LiFe2CuO6 (R32)

This crystal was modelled from LiOs2CuO6 (R32; itself made from LiOsO3 by substitution) by replacing Os by Fe.

VASP relaxed the cell in PBE, with PBE PAW potentials (Li_sv, O, Fe, Cu), a 520 eV cutoff, Gaussian smearing of 0.1 eV. A copy was also relaxed with the machine-learned potential MACE-MPA-0.

Computing times, on virtual CPUs of a shared server
Method | k-points | One run
PBE (VASP) | 7×7×7 | 11 min on 2 CPUs
MACE-MPA-0 | n/a | under 1 s on 1 CPU
One run is the wall time to compute the 10-atom cell from scratch, at fixed geometry with those k-points, plus any analysis of its bands, orbitals and charges, which differs between methods.

A machine-learned potential finds that this structure, once disturbed, distorts and gains at least 110 meV per atom. The density of states is a broadened average over interpolated bands, and can be 20% or more from the value at the Fermi level itself. The orbitals' densities at the program's own Fermi level add up to more than the PBE density of states. Two such values in three are over 10% too low, and some by half. PBE often misses the gap of magnetic compounds like this one. Bulk LiFe2CuO6 was computed with parallel spins. At its relaxed geometry under PBE, one antiparallel start ends about 20 meV per magnetic atom lower, so the moment, gap and stability given are not the ground state's.

{"space_group": "R32 (No. 155, hexagonal axes)", "abc_angstrom": [4.998, 4.998, 12.715], "angles": [90, 90, 120], "sites": [["Li", "3b", 0, 0, 0.5], ["O", "9e", 0, 0.3857, 0.5], ["O", "9d", 0, 0.6189, 0], ["Cu", "3a", 0, 0, 0], ["Fe", "6c", 0, 0, 0.2478]]}

At 0 K, MACE-MPA-0 finds it unstable, with imaginary vibration at the zone centre (down to 224i cm⁻¹).

Property | PBE | MACE-MPA-0
Formation energy (eV/atom) | −1.057 | n/a
Spin moment per atom (μB) | 0.60 | n/a
Volume per atom (Å³) | 9.17 | 10.36
Density of states at E_F (states/eV per atom) | 0.46 | n/a

It has no band gap in PBE, and the states at the Fermi level are mainly Fe d, O p and Cu d.